Relaxed structures: Ta4MoS8

A uniaxial stress strained Ta4MoS8 along [0001]. Positive strain is tensile. Indices refer to the conventional cell of the ordered crystal (P-3m1). The atoms and the rest of the lattice relaxed, so that the only stress is the imposed one.

Ta4MoS8 (P-3m1), relaxed in PBE+D3(BJ) (VASP):
{"group": "P-3m1", "cell": {"a": 3.28, "c": 24.006}, "sites": [["Mo", "1b", 0, 0, 0.5], ["S", "2d", "1/3", "2/3", 0.3019], ["S", "2d", "1/3", "2/3", 0.4336], ["S", "2d", "1/3", "2/3", 0.8124], ["S", "2d", "1/3", "2/3", 0.9433], ["Ta", "2c", 0, 0, 0.122], ["Ta", "2c", 0, 0, 0.3672]]}

Ta4MoS8 (P-3m1), +0.75% uniaxial strain along [0001], relaxed in PBE+D3(BJ) (VASP):
{"group": "P-3m1", "cell": {"a": 3.279, "c": 24.186}, "sites": [["Mo", "1b", 0, 0, 0.5], ["S", "2d", "1/3", "2/3", 0.3032], ["S", "2d", "1/3", "2/3", 0.434], ["S", "2d", "1/3", "2/3", 0.8126], ["S", "2d", "1/3", "2/3", 0.9427], ["Ta", "2c", 0, 0, 0.1222], ["Ta", "2c", 0, 0, 0.368]]}

Ta4MoS8 (P-3m1), +1.5% uniaxial strain along [0001], relaxed in PBE+D3(BJ) (VASP):
{"group": "P-3m1", "cell": {"a": 3.278, "c": 24.366}, "sites": [["Mo", "1b", 0, 0, 0.5], ["S", "2d", "1/3", "2/3", 0.3044], ["S", "2d", "1/3", "2/3", 0.4344], ["S", "2d", "1/3", "2/3", 0.8128], ["S", "2d", "1/3", "2/3", 0.942], ["Ta", "2c", 0, 0, 0.1225], ["Ta", "2c", 0, 0, 0.3688]]}

Ta4MoS8 (P-3m1), +2.25% uniaxial strain along [0001], relaxed in PBE+D3(BJ) (VASP):
{"group": "P-3m1", "cell": {"a": 3.277, "c": 24.546}, "sites": [["Mo", "1b", 0, 0, 0.5], ["S", "2d", "1/3", "2/3", 0.3056], ["S", "2d", "1/3", "2/3", 0.4348], ["S", "2d", "1/3", "2/3", 0.813], ["S", "2d", "1/3", "2/3", 0.9415], ["Ta", "2c", 0, 0, 0.1226], ["Ta", "2c", 0, 0, 0.3697]]}

Ta4MoS8 (P-3m1), +2.25% uniaxial strain along [0001], other dimensions held, relaxed in PBE+D3(BJ) (VASP):
{"group": "P-3m1", "cell": {"a": 3.28, "c": 24.546}, "sites": [["Mo", "1b", 0, 0, 0.5], ["S", "2d", "1/3", "2/3", 0.3057], ["S", "2d", "1/3", "2/3", 0.4348], ["S", "2d", "1/3", "2/3", 0.813], ["S", "2d", "1/3", "2/3", 0.9414], ["Ta", "2c", 0, 0, 0.1227], ["Ta", "2c", 0, 0, 0.3697]]}
